Relaxed structures: Cd4MgSTe4

In Cd4MgSTe4, a fraction x of the S atoms was replaced by Se. Every composition used one cell of 20 atoms with 2 of these sites, and the atoms and the lattice relaxed.

Cd4MgSTe4 (P1), relaxed in HSE06 (VASP):
20
Lattice="-7.5018 2.2671 0.0101 -0.0008 9.0656 -0.0001 -2.0328 -2.2661 -9.606" pbc="T T T"
Te -6.841 0 -9.181
Te -6.842 4.532 -9.181
Cd -6.217 2.266 -7.617
Cd -6.217 6.799 -7.617
Te -3.403 2.268 -7.345
Te -3.403 6.801 -7.345
Cd -2.726 0.002 -5.805
Cd -2.726 4.535 -5.805
Te -7.487 2.267 -5.095
Te -7.488 6.8 -5.095
Mg -6.903 4.533 -3.577
Mg -6.904 9.066 -3.577
Te -4.091 4.533 -3.328
Te -4.092 9.066 -3.328
Cd -3.173 2.267 -1.911
Cd -3.174 6.799 -1.911
S -0.638 2.267 -1.473
S -0.639 6.8 -1.473
Cd -0.06 0.001 -0.254
Cd -0.061 4.534 -0.254

Cd4MgSTe4 (P1), relaxed in PBEsol (Quantum ESPRESSO):
20
Lattice="-7.4438 2.2501 0.0208 -0.0003 8.9995 -0.0001 -2.0033 -2.2496 -9.5147" pbc="T T T"
Te -6.777 0.001 -9.096
Te -6.777 4.501 -9.096
Cd -6.161 2.251 -7.546
Cd -6.161 6.75 -7.546
Te -3.371 2.249 -7.276
Te -3.371 6.749 -7.276
Cd -2.698 -0.001 -5.753
Cd -2.698 4.499 -5.753
Te -7.423 2.251 -5.048
Te -7.424 6.751 -5.048
Mg -6.845 4.501 -3.525
Mg -6.845 9 -3.525
Te -4.042 4.499 -3.291
Te -4.042 8.999 -3.291
Cd -3.135 2.25 -1.885
Cd -3.135 6.749 -1.885
S -0.635 2.25 -1.434
S -0.635 6.75 -1.434
Cd -0.066 0 -0.253
Cd -0.066 4.5 -0.253

Cd4MgSTe4 (P1), relaxed in r2SCAN (VASP):
20
Lattice="-7.4983 2.2683 0.0167 -0.0003 9.0723 -0.0001 -2.0235 -2.2679 -9.5846" pbc="T T T"
Te -6.833 0.001 -9.156
Te -6.833 4.537 -9.156
Cd -6.212 2.269 -7.592
Cd -6.212 6.805 -7.593
Te -3.396 2.268 -7.332
Te -3.396 6.804 -7.332
Cd -2.719 0 -5.794
Cd -2.72 4.536 -5.794
Te -7.48 2.269 -5.072
Te -7.48 6.805 -5.072
Mg -6.894 4.537 -3.561
Mg -6.894 9.073 -3.561
Te -4.084 4.535 -3.316
Te -4.084 9.072 -3.317
Cd -3.166 2.267 -1.901
Cd -3.166 6.803 -1.901
S -0.633 2.268 -1.47
S -0.633 6.804 -1.47
Cd -0.064 0 -0.261
Cd -0.064 4.536 -0.261

Cd8Mg2SeSTe8 (P1), relaxed in PBEsol (Quantum ESPRESSO):
20
Lattice="-7.4745 2.2593 0.0145 0 9.0371 -0.0002 -2.0198 -2.2591 -9.5676" pbc="T T T"
Te -6.796 0.013 -9.132
Te -6.814 4.507 -9.137
Cd -6.161 2.266 -7.589
Cd -6.188 6.772 -7.608
Te -3.379 2.25 -7.284
Te -3.395 6.786 -7.296
Cd -2.713 -0.007 -5.766
Cd -2.709 4.525 -5.787
Te -7.459 2.278 -5.108
Te -7.456 6.762 -5.107
Mg -6.885 4.516 -3.556
Mg -6.838 9.042 -3.649
Te -4.079 4.499 -3.33
Te -4.058 9.055 -3.31
Cd -3.162 2.269 -1.886
Cd -3.235 6.767 -1.919
S -0.649 2.259 -1.452
Se -0.641 6.778 -1.438
Cd -0.046 0.066 -0.21
Cd -0.059 4.452 -0.207

Cd4MgSeTe4 (P1), relaxed in HSE06 (VASP):
20
Lattice="-7.5658 2.2857 0.0028 -0.0011 9.1393 0 -2.0596 -2.2846 -9.7055" pbc="T T T"
Te -6.893 0 -9.251
Te -6.894 4.57 -9.251
Cd -6.242 2.285 -7.713
Cd -6.243 6.854 -7.713
Te -3.432 2.286 -7.369
Te -3.433 6.856 -7.369
Cd -2.747 0.002 -5.849
Cd -2.748 4.571 -5.849
Te -7.553 2.285 -5.205
Te -7.554 6.855 -5.204
Mg -6.936 4.57 -3.721
Mg -6.936 9.14 -3.721
Te -4.144 4.571 -3.382
Te -4.145 9.141 -3.382
Cd -3.298 2.286 -1.94
Cd -3.299 6.856 -1.94
Se -0.658 2.284 -1.492
Se -0.658 6.854 -1.492
Cd -0.036 -0.001 -0.167
Cd -0.037 4.568 -0.167

Cd4MgSeTe4 (P1), relaxed in PBEsol (Quantum ESPRESSO):
20
Lattice="-7.5071 2.2685 0.0102 -0.0003 9.0729 -0.0001 -2.0342 -2.268 -9.6196" pbc="T T T"
Te -6.832 0.001 -9.171
Te -6.832 4.537 -9.171
Cd -6.188 2.269 -7.649
Cd -6.188 6.805 -7.649
Te -3.403 2.268 -7.303
Te -3.403 6.805 -7.303
Cd -2.723 0 -5.799
Cd -2.723 4.536 -5.799
Te -7.493 2.269 -5.165
Te -7.493 6.806 -5.165
Mg -6.878 4.537 -3.679
Mg -6.878 9.074 -3.679
Te -4.095 4.536 -3.347
Te -4.095 9.073 -3.348
Cd -3.263 2.268 -1.917
Cd -3.263 6.804 -1.917
Se -0.655 2.268 -1.457
Se -0.655 6.805 -1.457
Cd -0.039 0 -0.162
Cd -0.039 4.536 -0.162

Cd4MgSeTe4 (P1), relaxed in r2SCAN (VASP):
20
Lattice="-7.5607 2.2854 0.0063 -0.0003 9.1407 -0.0001 -2.0539 -2.285 -9.6908" pbc="T T T"
Te -6.886 0 -9.235
Te -6.886 4.571 -9.236
Cd -6.239 2.286 -7.698
Cd -6.239 6.856 -7.698
Te -3.428 2.285 -7.361
Te -3.428 6.855 -7.361
Cd -2.743 0 -5.841
Cd -2.743 4.57 -5.841
Te -7.546 2.286 -5.189
Te -7.546 6.857 -5.189
Mg -6.928 4.571 -3.711
Mg -6.928 9.142 -3.711
Te -4.138 4.57 -3.375
Te -4.138 9.14 -3.375
Cd -3.291 2.285 -1.935
Cd -3.291 6.855 -1.935
Se -0.654 2.285 -1.49
Se -0.654 6.856 -1.49
Cd -0.038 0 -0.17
Cd -0.038 4.57 -0.17
